Relaxed structures: Sn2SeTe

Films of Sn2SeTe with (11-20) faces were cut to different thicknesses. Each has the bulk's composition, and bare surfaces. Indices refer to the conventional cell of the ordered crystal (R-3m). The in-plane lattice was held at the bulk's, and all atoms relaxed.

The (11-20) surface of Sn2SeTe (R-3m), 4.3 Å film, relaxed in PBEsol (VASP):
8
Lattice="7.4697 -0.0008 0 -2.5108 7.0696 0 0 0 15.1659" pbc="T T F"
Te -1.255 3.535 6.532
Sn 1.321 1.729 6.641
Sn 3.638 5.339 6.641
Se 3.735 0 6.817
Se 2.479 3.534 8.349
Sn 4.893 1.805 8.525
Sn 0.066 5.264 8.525
Te 0 0 8.634

The (11-20) surface of Sn2SeTe (R-3m), 6.5 Å film, relaxed in PBEsol (VASP):
12
Lattice="7.4697 -0.0008 0 -2.5108 7.0696 0 0 0 17.3319" pbc="T T F"
Te -1.255 3.535 6.512
Sn 1.385 1.811 6.628
Sn 3.574 5.257 6.628
Se 3.735 0 6.733
Te 0 0 8.666
Sn 4.931 1.749 8.666
Se 2.479 3.534 8.666
Sn 0.028 5.32 8.666
Se 3.735 0 10.599
Sn 1.385 1.811 10.704
Sn 3.574 5.257 10.704
Te -1.255 3.535 10.82

The (11-20) surface of Sn2SeTe (R-3m), 8.7 Å film, relaxed in PBEsol (VASP):
16
Lattice="7.4697 -0.0008 0 -2.5108 7.0696 0 0 0 19.4978" pbc="T T F"
Te -1.255 3.535 6.427
Se 3.735 0 6.608
Sn 1.382 1.814 6.652
Sn 3.577 5.254 6.652
Sn 4.892 1.764 8.406
Sn 0.067 5.305 8.406
Se 2.479 3.534 8.533
Te 0 0 8.563
Te -1.255 3.535 10.935
Se 3.735 0 10.965
Sn 1.322 1.77 11.092
Sn 3.636 5.298 11.092
Sn 4.832 1.72 12.846
Sn 0.127 5.349 12.846
Se 2.479 3.534 12.89
Te 0 0 13.071
